Relaxed structures: Al2B3N5

The amount of Si in Al2B3N5 was varied, by putting it in place of one B atom (site 2 of 2) in cells of 50 and 20 atoms. In each cell the atoms and the lattice relaxed.

Si substituting for B (site 2 of 2) in Al2B3N5 (I-4m2), 6.67% Si, relaxed in r2SCAN (VASP):
50
Lattice="2.7549 5.5348 0 5.5111 -2.7681 0 1.3781 -4.1514 -10.0835" pbc="T T T"
B 4.134 -4.152 -10.066
B 6.867 -4.175 -10.044
B 1.4 -4.129 -10.044
B 4.15 -1.409 -10.046
B 6.872 -1.36 -10.046
N 5.507 -4.162 -9.193
N 2.76 -4.142 -9.193
N 2.756 -1.382 -9.203
N 5.511 -1.384 -9.187
N 8.266 -1.387 -9.203
B 5.507 -5.535 -8.302
B 2.76 -2.769 -8.302
B 5.516 -2.772 -8.299
B 8.267 -2.768 -8.309
B 5.506 0.003 -8.299
N 6.891 -2.771 -7.452
N 4.131 0.002 -7.452
N 1.378 -2.768 -7.448
N 4.135 -2.768 -7.448
N 6.887 -0.001 -7.448
Al 4.134 -4.152 -6.23
Al 6.886 -4.151 -6.232
Al 4.128 -1.382 -6.236
Al 6.894 -1.387 -6.236
Al 4.136 1.382 -6.232
N 2.752 -1.371 -5.055
N 5.511 -1.384 -5.071
N 2.758 1.37 -5.055
N 5.508 -4.154 -5.047
N 5.514 1.386 -5.047
Al 5.545 -2.756 -3.906
Al 2.755 0 -3.868
Al 5.477 -0.012 -3.906
Al 2.78 2.751 -3.904
Al 5.486 2.784 -3.904
N 4.137 -2.663 -2.7
N 6.885 -0.105 -2.7
N 1.379 -0.028 -2.626
N 4.132 0.027 -2.626
N 4.133 2.767 -2.631
B 4.136 -1.322 -1.761
B 1.374 1.321 -1.761
B 4.086 1.391 -1.767
Si 6.888 1.383 -1.787
B 4.18 4.143 -1.767
N 2.769 -1.379 -0.869
N 5.511 -1.384 -0.869
N 2.742 1.378 -0.869
N 5.423 1.387 -0.826
N 2.843 4.147 -0.826

Si substituting for B (site 2 of 2) in Al2B3N5 (I-4m2), 6.67% Si, relaxed in PBEsol (VASP):
50
Lattice="2.7505 5.5246 0 5.5034 -2.7635 0 1.3765 -4.1441 -10.1057" pbc="T T T"
B 6.858 -4.167 -10.067
B 1.398 -4.122 -10.067
B 4.128 -4.145 -10.088
B 4.144 -1.406 -10.068
B 6.863 -1.358 -10.068
N 5.498 -4.155 -9.217
N 2.757 -4.134 -9.217
N 2.751 -1.379 -9.228
N 5.503 -1.382 -9.21
N 8.255 -1.386 -9.228
B 5.5 -5.525 -8.331
B 2.756 -2.764 -8.331
B 5.508 -2.767 -8.327
B 8.255 -2.764 -8.337
B 5.499 0.003 -8.327
N 1.376 -2.763 -7.483
N 4.128 -2.763 -7.482
N 6.881 -2.766 -7.486
N 4.125 0.002 -7.486
N 6.878 -0.002 -7.482
Al 4.128 -4.145 -6.252
Al 6.876 -4.144 -6.254
Al 4.121 -1.38 -6.258
Al 6.885 -1.385 -6.258
Al 4.13 1.379 -6.254
N 5.5 -4.148 -5.059
N 2.748 -1.367 -5.066
N 5.503 -1.382 -5.084
N 2.755 1.366 -5.066
N 5.507 1.383 -5.059
Al 5.54 -2.751 -3.908
Al 2.751 0 -3.866
Al 5.466 -0.013 -3.908
Al 2.777 2.745 -3.905
Al 5.477 2.779 -3.905
N 4.132 -2.644 -2.693
N 6.874 -0.121 -2.693
N 1.376 -0.032 -2.612
N 4.127 0.031 -2.612
N 4.127 2.762 -2.618
B 4.131 -1.318 -1.755
B 1.372 1.317 -1.755
B 4.078 1.39 -1.761
Si 6.878 1.38 -1.785
B 4.175 4.134 -1.761
N 2.766 -1.377 -0.864
N 5.503 -1.382 -0.865
N 2.736 1.376 -0.864
N 5.408 1.385 -0.818
N 2.845 4.139 -0.818

Si substituting for B (site 2 of 2) in Al2B3N5 (I-4m2), 6.67% Si, relaxed in HSE06 (VASP):
50
Lattice="2.7442 5.5117 0 5.4901 -2.7567 0 1.3729 -4.1342 -10.0674" pbc="T T T"
B 4.118 -4.135 -10.05
B 6.841 -4.157 -10.029
B 1.395 -4.112 -10.029
B 4.134 -1.403 -10.03
B 6.845 -1.355 -10.03
N 2.75 -4.125 -9.181
N 5.485 -4.144 -9.181
N 2.745 -1.376 -9.191
N 5.49 -1.379 -9.174
N 8.235 -1.382 -9.191
B 5.486 -5.512 -8.297
B 2.75 -2.757 -8.297
B 5.494 -2.76 -8.293
B 8.235 -2.757 -8.303
B 5.485 0.003 -8.293
N 6.864 -2.759 -7.451
N 4.115 0.002 -7.451
N 1.373 -2.756 -7.447
N 4.119 -2.756 -7.447
N 6.861 -0.001 -7.447
Al 4.118 -4.135 -6.224
Al 6.86 -4.134 -6.226
Al 4.111 -1.376 -6.231
Al 6.868 -1.381 -6.231
Al 4.12 1.376 -6.226
N 5.49 -1.379 -5.063
N 5.487 -4.138 -5.039
N 2.741 -1.364 -5.047
N 2.748 1.364 -5.047
N 5.493 1.38 -5.039
Al 5.525 -2.745 -3.895
Al 2.745 0 -3.855
Al 5.455 -0.013 -3.895
Al 2.769 2.738 -3.893
Al 5.465 2.773 -3.893
N 4.122 -2.647 -2.686
N 6.858 -0.11 -2.686
N 1.373 -0.03 -2.61
N 4.117 0.029 -2.61
N 4.117 2.756 -2.616
B 4.121 -1.317 -1.751
B 1.369 1.316 -1.751
B 4.07 1.386 -1.757
Si 6.862 1.377 -1.777
B 4.164 4.125 -1.757
N 2.759 -1.374 -0.864
N 5.49 -1.379 -0.865
N 2.731 1.373 -0.864
N 5.399 1.381 -0.819
N 2.835 4.13 -0.819

Si substituting for B (site 2 of 2) in Al2B3N5 (I-4m2), 16.7% Si, relaxed in r2SCAN (VASP):
20
Lattice="-2.776 2.8054 0 -2.7762 -2.8055 0 1.3881 1.4028 10.1405" pbc="T T T"
B -2.776 0 0.079
B 0 0 0.079
N -4.165 0.016 0.914
N -1.388 -0.016 0.914
B -1.388 -1.403 1.812
B -1.388 1.403 1.814
N -2.78 -1.401 2.653
N -2.772 1.4 2.653
Al -2.776 0 3.869
Al 0 0 3.856
N -4.173 0 5.033
N -1.379 -0.001 5.033
Al -1.388 -1.403 6.185
Al -1.388 1.403 6.184
N -2.776 1.298 7.433
N 0 1.507 7.433
Si 0 0 8.306
B -2.776 0 8.358
N -1.456 0 9.328
N -1.321 2.805 9.328

Si substituting for B (site 2 of 2) in Al2B3N5 (I-4m2), 16.7% Si, relaxed in PBEsol (VASP):
20
Lattice="-2.7736 2.8037 0 -2.7737 -2.8038 0 1.3869 1.4019 10.1538" pbc="T T T"
B -2.774 0 0.08
B 0 0 0.08
N -4.161 0.017 0.912
N -1.386 -0.017 0.912
B -1.387 -1.402 1.805
B -1.387 1.402 1.805
N -2.777 -1.399 2.638
N -2.77 1.399 2.638
Al -2.774 0 3.865
Al 0 0 3.85
N -4.17 0 5.039
N -1.377 -0.001 5.039
Al -1.387 -1.402 6.197
Al -1.387 1.402 6.196
N -2.774 1.289 7.457
N 0 1.514 7.457
Si 0 0 8.329
B -2.774 0 8.384
N -1.461 0 9.35
N -1.312 2.804 9.35

Si substituting for B (site 2 of 2) in Al2B3N5 (I-4m2), 16.7% Si, relaxed in HSE06 (VASP):
20
Lattice="-2.7661 2.794 0 -2.7663 -2.7942 0 1.3831 1.3971 10.1244" pbc="T T T"
B -2.766 0 0.08
B 0 0 0.079
N -4.15 0.016 0.911
N -1.383 -0.016 0.911
B -1.383 -1.397 1.802
B -1.383 1.397 1.802
N -2.77 -1.395 2.637
N -2.763 1.395 2.637
Al 0 0 3.844
Al -2.766 0 3.857
N -4.158 0 5.025
N -1.374 -0.001 5.025
Al -1.383 -1.397 6.178
Al -1.383 1.397 6.177
N -2.766 1.292 7.43
N 0 1.502 7.43
Si 0 0 8.304
B -2.766 0 8.353
N -1.453 0 9.319
N -1.313 2.794 9.319
